Orthorhombic YHf2Ta from first principles

This crystal was built from YHf2V (Pmm2; itself made from HfZr by substitution) by replacing V by Ta.

Method
Structure relaxed by PBE in the program VASP. Relaxed separately: the machine-learned potential PET-OMat-S.

Computing times, on virtual CPUs of a shared server
Method | k-points | One run
PBE (VASP) | 11×8×7 | 92 s on 2 CPUs
PET-OMat-S | n/a | under 1 s on 1 CPU
One run is the wall time to compute the 4-atom cell from scratch, at fixed geometry with those k-points, plus any analysis of its bands, orbitals and charges, which differs between methods.

The density of states is a broadened average over interpolated bands, and can be 20% or more from the value at the Fermi level itself. The Fermi velocity is from interpolated bands, which at times puts it 10 to 20% too low.

Structure
The crystal is orthorhombic (Pmm2). Its primitive cell in POSCAR format:
YHf2Ta
1.0
3.1647 0 0
0 5.0598 0
0 0 5.7653
Ta Y Hf
1 1 2
Direct
0 0 0.9871
0.5 0 0.4871
0.5 0.5 0.157
0 0.5 0.7022

Properties
Property | Method and value
Formation energy (eV/atom) | PBE gives 0.221, PET-OMat-S gives 0.231
Volume per atom (Å³) | PBE gives 23.08, PET-OMat-S gives 23.02
Density of states at E_F (states/eV per atom) | PBE gives 0.97
Mean Fermi velocity (10⁵ m/s) | PBE gives 2.7

It has no band gap in PBE, and the states at the Fermi level are mainly Hf d and Ta d.

Stability
At 0 K, PET-OMat-S finds it unstable, with imaginary vibration in a supercell of 64 atoms (down to 38i cm⁻¹). In PBE it is unstable against its elements.